Relaxed structures: SnGeO4

In SnGeO4, one Ge atom in 8 was replaced by B, Fe or Ga. All runs used one cell of 48 atoms, in which the atoms and the lattice relaxed.

SnGeO4 (Cmmm), relaxed in SG4 (VASP):
{"group": "Cmmm", "cell": {"a": 6.448, "b": 6.561, "c": 3.056}, "sites": [["Ge", "2a", 0, 0, 0], ["O", "4g", 0.2082, 0.5, 0], ["O", "4j", 0, 0.183, 0.5], ["Sn", "2c", 0, 0.5, 0.5]]}

SnGeO4 (Cmmm), relaxed in r2SCAN+rVV10 (our DFT code):
{"group": "Cmmm", "cell": {"a": 6.41, "b": 6.524, "c": 3.041}, "sites": [["Ge", "2a", 0, 0, 0], ["O", "4g", 0.2087, 0.5, 0], ["O", "4j", 0, 0.1836, 0.5], ["Sn", "2c", 0, 0.5, 0.5]]}

B substituting for Ge in SnGeO4 (Cmmm), 1 in 8, spin-polarized, relaxed in r2SCAN (our DFT code):
{"group": "Fmm2", "cell": {"a": 12.531, "b": 13.023, "c": 12.42}, "sites": [["B", "4a", 0, 0, 0.9389], ["Ge", "4a", 0, 0, 0.2633], ["Ge", "4a", 0, 0, 0.5], ["Ge", "4a", 0, 0, 0.7337], ["Ge", "8b", 0.25, 0.25, 0.0002], ["Ge", "8b", 0.25, 0.25, 0.2509], ["O", "8c", 0, 0.0871, 0.8616], ["O", "8c", 0, 0.093, 0.3838], ["O", "8c", 0, 0.0932, 0.6171], ["O", "8c", 0, 0.0952, 0.1545], ["O", "8d", 0.1128, 0, 0.9925], ["O", "8d", 0.1475, 0, 0.7393], ["O", "8d", 0.1485, 0, 0.26], ["O", "8d", 0.1589, 0, 0.5009], ["O", "16e", 0.1031, 0.2459, 0.0006], ["O", "16e", 0.1039, 0.2448, 0.7512], ["O", "16e", 0.2453, 0.1582, 0.1243], ["O", "16e", 0.2488, 0.1584, 0.8761], ["Sn", "8c", 0, 0.2475, 0.876], ["Sn", "8c", 0, 0.2476, 0.1256], ["Sn", "8d", 0.2316, 0, 0.1224], ["Sn", "8d", 0.2361, 0, 0.8755]]}

B substituting for Ge in SnGeO4 (Cmmm), 1 in 8, spin-polarized, relaxed in PBEsol (our DFT code):
{"group": "Fmm2", "cell": {"a": 12.581, "b": 13.061, "c": 12.457}, "sites": [["B", "4a", 0, 0, 0.9395], ["Ge", "4a", 0, 0, 0.2602], ["Ge", "4a", 0, 0, 0.4993], ["Ge", "4a", 0, 0, 0.7336], ["Ge", "8b", 0.25, 0.25, 0.0008], ["Ge", "8b", 0.25, 0.25, 0.2514], ["O", "8c", 0, 0.0867, 0.8624], ["O", "8c", 0, 0.0925, 0.3831], ["O", "8c", 0, 0.0931, 0.617], ["O", "8c", 0, 0.096, 0.1527], ["O", "8d", 0.1129, 0, 0.9921], ["O", "8d", 0.1479, 0, 0.7389], ["O", "8d", 0.1484, 0, 0.2588], ["O", "8d", 0.1594, 0, 0.5002], ["O", "16e", 0.1029, 0.246, 0.0011], ["O", "16e", 0.1042, 0.2419, 0.7523], ["O", "16e", 0.2447, 0.1584, 0.1246], ["O", "16e", 0.2499, 0.1584, 0.8764], ["Sn", "8c", 0, 0.2469, 0.127], ["Sn", "8c", 0, 0.2482, 0.8766], ["Sn", "8d", 0.2317, 0, 0.1214], ["Sn", "8d", 0.2355, 0, 0.8752]]}

B substituting for Ge in SnGeO4 (Cmmm), 1 in 8, spin-polarized, relaxed in r2SCAN+rVV10 (our DFT code):
{"group": "Fmm2", "cell": {"a": 12.495, "b": 12.981, "c": 12.408}, "sites": [["B", "4a", 0, 0, 0.9393], ["Ge", "4a", 0, 0, 0.2635], ["Ge", "4a", 0, 0, 0.5001], ["Ge", "4a", 0, 0, 0.7337], ["Ge", "8b", 0.25, 0.25, 0.0002], ["Ge", "8b", 0.25, 0.25, 0.2508], ["O", "8c", 0, 0.0872, 0.8618], ["O", "8c", 0, 0.0931, 0.3837], ["O", "8c", 0, 0.0933, 0.6172], ["O", "8c", 0, 0.0948, 0.154], ["O", "8d", 0.1128, 0, 0.9928], ["O", "8d", 0.1475, 0, 0.7393], ["O", "8d", 0.1484, 0, 0.2602], ["O", "8d", 0.1586, 0, 0.5009], ["O", "16e", 0.1032, 0.2458, 0.0005], ["O", "16e", 0.104, 0.2448, 0.7511], ["O", "16e", 0.2454, 0.1581, 0.1243], ["O", "16e", 0.2488, 0.1584, 0.8761], ["Sn", "8c", 0, 0.2475, 0.8759], ["Sn", "8c", 0, 0.2475, 0.1255], ["Sn", "8d", 0.2313, 0, 0.1224], ["Sn", "8d", 0.236, 0, 0.8756]]}

Fe substituting for Ge in SnGeO4 (Cmmm), 1 in 8, spin-polarized, relaxed in r2SCAN (our DFT code):
{"group": "Fmmm", "cell": {"a": 12.237, "b": 12.824, "c": 13.073}, "sites": [["Fe", "4b", 0, 0, 0.5], ["Ge", "4a", 0, 0, 0], ["Ge", "8c", 0, 0.25, 0.25], ["Ge", "8f", 0.25, 0.25, 0.25], ["Ge", "8g", 0.2487, 0, 0], ["O", "8h", 0, 0.143, 0.5], ["O", "8h", 0, 0.1477, 0], ["O", "16k", 0.25, 0.1048, 0.25], ["O", "16m", 0, 0.104, 0.2511], ["O", "16n", 0.1234, 0, 0.0917], ["O", "16n", 0.1311, 0, 0.4073], ["O", "16o", 0.2492, 0.1463, 0], ["O", "32p", 0.1246, 0.2498, 0.3418], ["Sn", "16n", 0.1252, 0, 0.2502], ["Sn", "16o", 0.1254, 0.2492, 0.5]]}

Fe substituting for Ge in SnGeO4 (Cmmm), 1 in 8, spin-polarized, relaxed in PBEsol (our DFT code) (doubtful):
{"group": "Fmmm", "cell": {"a": 12.222, "b": 12.886, "c": 13.091}, "sites": [["Fe", "4b", 0, 0, 0.5], ["Ge", "4a", 0, 0, 0], ["Ge", "8c", 0, 0.25, 0.25], ["Ge", "8f", 0.25, 0.25, 0.25], ["Ge", "8g", 0.2497, 0, 0], ["O", "8h", 0, 0.1436, 0.5], ["O", "8h", 0, 0.1472, 0], ["O", "16k", 0.25, 0.1038, 0.25], ["O", "16m", 0, 0.1041, 0.2497], ["O", "16n", 0.124, 0, 0.4102], ["O", "16n", 0.1245, 0, 0.0918], ["O", "16o", 0.2493, 0.1463, 0], ["O", "32p", 0.125, 0.2494, 0.3415], ["Sn", "16n", 0.1246, 0, 0.251], ["Sn", "16o", 0.1249, 0.2488, 0.5]]}

Fe substituting for Ge in SnGeO4 (Cmmm), 1 in 8, spin-polarized, relaxed in r2SCAN+rVV10 (our DFT code):
{"group": "Fmmm", "cell": {"a": 12.225, "b": 12.788, "c": 13.033}, "sites": [["Fe", "4b", 0, 0, 0.5], ["Ge", "4a", 0, 0, 0], ["Ge", "8c", 0, 0.25, 0.25], ["Ge", "8f", 0.25, 0.25, 0.25], ["Ge", "8g", 0.2487, 0, 0], ["O", "8h", 0, 0.1429, 0.5], ["O", "8h", 0, 0.1475, 0], ["O", "16k", 0.25, 0.1048, 0.25], ["O", "16m", 0, 0.1041, 0.2511], ["O", "16n", 0.1234, 0, 0.0918], ["O", "16n", 0.131, 0, 0.4072], ["O", "16o", 0.2492, 0.1462, 0], ["O", "32p", 0.1246, 0.2498, 0.3419], ["Sn", "16n", 0.1252, 0, 0.2502], ["Sn", "16o", 0.1254, 0.2492, 0.5]]}

Ga substituting for Ge in SnGeO4 (Cmmm), 1 in 8, relaxed in r2SCAN (our DFT code):
{"group": "Fmmm", "cell": {"a": 12.205, "b": 12.901, "c": 13.099}, "sites": [["Ga", "4b", 0, 0, 0.5], ["Ge", "4a", 0, 0, 0], ["Ge", "8c", 0, 0.25, 0.25], ["Ge", "8f", 0.25, 0.25, 0.25], ["Ge", "8g", 0.2499, 0, 0], ["O", "8h", 0, 0.1446, 0], ["O", "8h", 0, 0.1491, 0.5], ["O", "16k", 0.25, 0.1051, 0.25], ["O", "16m", 0, 0.1041, 0.2512], ["O", "16n", 0.1243, 0, 0.092], ["O", "16n", 0.1318, 0, 0.4067], ["O", "16o", 0.2492, 0.1465, 0], ["O", "32p", 0.1249, 0.2493, 0.1586], ["Sn", "16n", 0.1255, 0, 0.2508], ["Sn", "16o", 0.1247, 0.2499, 0.5]]}

Ga substituting for Ge in SnGeO4 (Cmmm), 1 in 8, relaxed in PBEsol (our DFT code):
{"group": "Fmmm", "cell": {"a": 12.252, "b": 12.948, "c": 13.13}, "sites": [["Ga", "4b", 0, 0, 0.5], ["Ge", "4a", 0, 0, 0], ["Ge", "8c", 0, 0.25, 0.25], ["Ge", "8f", 0.25, 0.25, 0.25], ["Ge", "8g", 0.2499, 0, 0], ["O", "8h", 0, 0.1448, 0], ["O", "8h", 0, 0.1493, 0.5], ["O", "16k", 0.25, 0.1048, 0.25], ["O", "16m", 0, 0.1038, 0.2512], ["O", "16n", 0.1244, 0, 0.0919], ["O", "16n", 0.1314, 0, 0.407], ["O", "16o", 0.2492, 0.1467, 0], ["O", "32p", 0.1249, 0.2493, 0.1587], ["Sn", "16n", 0.1255, 0, 0.2509], ["Sn", "16o", 0.1246, 0.2499, 0.5]]}

Ga substituting for Ge in SnGeO4 (Cmmm), 1 in 8, relaxed in SG4 (VASP):
{"group": "Fmmm", "cell": {"a": 12.256, "b": 12.942, "c": 13.131}, "sites": [["Ga", "4b", 0, 0, 0.5], ["Ge", "4a", 0, 0, 0], ["Ge", "8c", 0, 0.25, 0.25], ["Ge", "8f", 0.25, 0.25, 0.25], ["Ge", "8g", 0.2499, 0, 0], ["O", "8h", 0, 0.1446, 0], ["O", "8h", 0, 0.1491, 0.5], ["O", "16k", 0.25, 0.105, 0.25], ["O", "16m", 0, 0.104, 0.2512], ["O", "16n", 0.1244, 0, 0.0918], ["O", "16n", 0.1316, 0, 0.407], ["O", "16o", 0.2492, 0.1466, 0], ["O", "32p", 0.1249, 0.2493, 0.1588], ["Sn", "16n", 0.1255, 0, 0.2508], ["Sn", "16o", 0.1246, 0.2499, 0.5]]}

Ga substituting for Ge in SnGeO4 (Cmmm), 1 in 8, relaxed in r2SCAN+rVV10 (our DFT code):
{"group": "Fmmm", "cell": {"a": 12.193, "b": 12.864, "c": 13.059}, "sites": [["Ga", "4b", 0, 0, 0.5], ["Ge", "4a", 0, 0, 0], ["Ge", "8c", 0, 0.25, 0.25], ["Ge", "8f", 0.25, 0.25, 0.25], ["Ge", "8g", 0.2499, 0, 0], ["O", "8h", 0, 0.1445, 0], ["O", "8h", 0, 0.1489, 0.5], ["O", "16k", 0.25, 0.1052, 0.25], ["O", "16m", 0, 0.1042, 0.2512], ["O", "16n", 0.1243, 0, 0.0921], ["O", "16n", 0.1318, 0, 0.4066], ["O", "16o", 0.2491, 0.1464, 0], ["O", "32p", 0.1249, 0.2493, 0.1585], ["Sn", "16n", 0.1255, 0, 0.2507], ["Sn", "16o", 0.1247, 0.2498, 0.5]]}
